Computed properties of Li2AgP (P63/mmc)

The starting structure is that of Li2CuP (P6_3/mmc), with Cu replaced by Ag.

Method
The geometry is from PBEsol (VASP, 520 eV cutoff) under symmetry constraints. Values from the machine-learned potential PET-OMat-S follow a separate relaxation.

Computing times, on virtual CPUs of a shared server
Method | k-points | One run
PBEsol (VASP) | 11×11×5 | 78 s on 1 CPU
PET-OMat-S | n/a | under 1 s on 1 CPU
One run is the wall time to compute the 8-atom cell from scratch, at fixed geometry with those k-points, plus any analysis of its bands, orbitals and charges, which differs between methods.

The density of states is a broadened average over interpolated bands, and can be 20% or more from the value at the Fermi level itself. The formation energy's elemental references include orthorhombic P.

Structure
The crystal is hexagonal, P63/mmc (No. 194), with a = 4.279 Å, c = 7.615 Å. Its sites are Li 4f (1/3, 2/3, 0.081); P 2d (2/3, 1/3, 1/4); Ag 2b (0, 0, 1/4).

Stability
At 0 K, PBEsol finds no imaginary vibration at the zone centre.

Properties
Formation energy (eV/atom): PBEsol gives −0.510, PET-OMat-S gives −0.511
Volume per atom (Å³): PBEsol gives 15.09, PET-OMat-S gives 15.64
Bulk modulus (GPa): PET-OMat-S gives 55
Density of states at E_F (states/eV per atom): PBEsol gives 0.08
Highest phonon at Γ (cm⁻¹): PBEsol gives 446, PET-OMat-S gives 454

It has no band gap in PBEsol, and the states at the Fermi level are mainly P p, Ag d and Ag p.